Relaxed structures: CsAgSe4

Films of CsAgSe4 were cut with (001), (010) or (100) faces. Each has the bulk's composition, and bare surfaces. The in-plane lattice was held at the bulk's, and all atoms relaxed.

CsAgSe4 (P212121), relaxed in PBEsol (VASP):
{"group": "P2_12_12_1", "cell": {"a": 5.711, "b": 8.91, "c": 13.898}, "sites": [["Ag", "4a", 0.0415, 0.1205, 0.0593], ["Cs", "4a", 0.1622, 0.0473, 0.3281], ["Se", "4a", 0.1088, 0.5914, 0.9369], ["Se", "4a", 0.1285, 0.6973, 0.6076], ["Se", "4a", 0.1459, 0.3756, 0.8319], ["Se", "4a", 0.2018, 0.8521, 0.0881]]}

The (001) surface of CsAgSe4 (P212121), 13.9 Å film, relaxed in PBEsol (VASP):
24
Lattice="5.7108 0 0 0 8.9103 0 0 0 24.7281" pbc="T T F"
Se 3.62 3.377 6.506
Cs 4.776 8.516 6.656
Se 2.094 1.767 7.381
Se 1.095 5.781 7.699
Ag 0.166 3.373 7.957
Se 3.425 5.271 7.995
Ag 3.05 1.078 9.712
Se 0.601 8.062 9.792
Se 3.969 7.589 10.11
Se 4.959 2.692 10.33
Se 0.803 1.121 11.214
Cs 1.93 4.836 11.276
Cs 3.78 0.381 13.452
Se 4.907 5.576 13.514
Se 0.752 7.148 14.398
Se 1.742 3.134 14.618
Se 5.11 3.606 14.936
Ag 2.66 5.533 15.016
Se 2.285 0.816 16.733
Ag 5.545 7.828 16.771
Se 4.616 1.326 17.029
Se 3.617 6.222 17.347
Cs 0.934 4.06 18.072
Se 2.091 7.832 18.222

The (001) surface of CsAgSe4 (P212121), 13.9 Å film, relaxed in r2SCAN (VASP):
24
Lattice="5.853 0 0 0 9.2432 0 0 0 24.7281" pbc="T T F"
Se 3.72 3.375 6.395
Cs 4.897 8.684 6.66
Se 2.194 1.784 7.291
Se 1.156 5.835 7.483
Se 3.424 5.3 7.77
Ag 0.221 3.409 7.889
Ag 3.17 1.209 9.672
Se 0.521 8.537 9.932
Se 4.088 8.044 10.223
Se 5.122 2.836 10.312
Se 0.814 1.287 11.23
Cs 1.977 5.16 11.156
Se 5.039 5.908 13.498
Cs 3.876 0.539 13.572
Se 0.731 7.457 14.416
Se 1.765 3.423 14.505
Se 5.332 3.916 14.796
Ag 2.683 5.83 15.056
Ag 5.632 8.03 16.839
Se 2.429 0.678 16.958
Se 4.697 1.213 17.245
Se 3.659 6.406 17.437
Cs 0.956 4.062 18.068
Se 2.133 7.997 18.333

The (010) surface of CsAgSe4 (P212121), 8.9 Å film, relaxed in PBEsol (VASP) (doubtful: the cell's symmetry or starting geometry may have kept it from a lower structure):
24
Lattice="13.8981 0 0 0 5.7108 0 0 0 21.0689" pbc="T T F"
Cs 11.48 1.171 6.899
Se 9.23 3.884 6.865
Se 0.299 4.587 7.478
Ag 7.864 0.159 7.636
Se 5.396 5.16 7.817
Se 1.207 0.985 7.898
Se 8.523 2.397 8.613
Se 12.667 3.997 9.244
Se 4.585 1 9.389
Ag 6.317 3.448 9.49
Se 13.31 1.554 10.018
Cs 2.51 3.768 10.095
Cs 9.459 4.798 10.974
Se 6.361 1.301 11.051
Ag 13.266 5.118 11.579
Se 11.534 1.855 11.68
Se 5.718 4.569 11.825
Se 1.574 0.458 12.455
Se 8.156 1.871 13.171
Se 12.345 3.407 13.252
Ag 0.915 2.696 13.433
Se 7.248 3.979 13.591
Cs 4.531 1.685 14.17
Se 2.281 4.682 14.204

The (010) surface of CsAgSe4 (P212121), 8.9 Å film, relaxed in r2SCAN (VASP) (doubtful: the cell's symmetry or starting geometry may have kept it from a lower structure):
24
Lattice="14.121 0 0 0 5.853 0 0 0 21.0689" pbc="T T F"
Cs 11.68 1.296 6.805
Se 9.311 4.026 6.815
Se 0.176 4.698 7.399
Ag 8.061 0.265 7.642
Se 1.198 0.871 7.844
Se 5.569 5.263 7.812
Se 8.712 2.547 8.596
Se 12.821 4.089 9.178
Se 4.696 0.952 9.339
Ag 6.496 3.553 9.555
Cs 2.554 3.798 9.946
Se 13.453 1.623 10.076
Se 6.392 1.303 10.993
Cs 9.614 4.982 11.123
Ag 13.557 5.227 11.514
Se 11.756 1.975 11.73
Se 5.76 4.69 11.891
Se 1.651 0.379 12.473
Se 8.259 2.055 13.225
Se 12.629 3.516 13.257
Ag 1 2.661 13.427
Se 7.236 4.082 13.67
Cs 4.62 1.631 14.264
Se 2.251 4.753 14.254

The (100) surface of CsAgSe4 (P212121), 8.6 Å film, relaxed in PBEsol (VASP):
36
Lattice="8.9103 0 0 0 13.8981 0 0 0 21.0122" pbc="T T F"
Se 6.372 13.183 6.045
Se 3.742 8.085 6.534
Cs 8.788 2.115 6.679
Se 7.459 5.898 6.769
Se 6.422 7.991 7.303
Se 7.616 11.694 7.379
Ag 5.42 0.697 7.867
Ag 0.657 6.222 8.081
Cs 4.415 4.701 8.161
Se 0.498 12.96 8.268
Se 2.439 7.962 8.428
Cs 3.911 11.333 8.367
Se 3.043 1.289 8.478
Se 6.069 8.209 9.573
Se 6.947 1.682 9.669
Se 0.861 4.153 9.919
Se 7.801 5.557 10.184
Ag 3.828 7.311 10.502
Ag 8.284 13.536 10.51
Se 3.346 1.392 10.828
Se 5.316 2.796 11.093
Se 2.492 5.267 11.343
Se 1.613 12.638 11.439
Se 7.498 5.66 12.534
Cs 8.366 9.514 12.645
Se 6.894 12.885 12.584
Se 4.954 7.887 12.744
Ag 5.112 0.727 12.931
Cs 8.87 2.248 12.851
Ag 0.965 6.252 13.146
Se 3.161 9.153 13.633
Se 1.967 12.856 13.709
Se 3.004 1.051 14.243
Cs 4.332 4.834 14.333
Se 8.197 12.762 14.479
Se 1.917 7.664 14.967
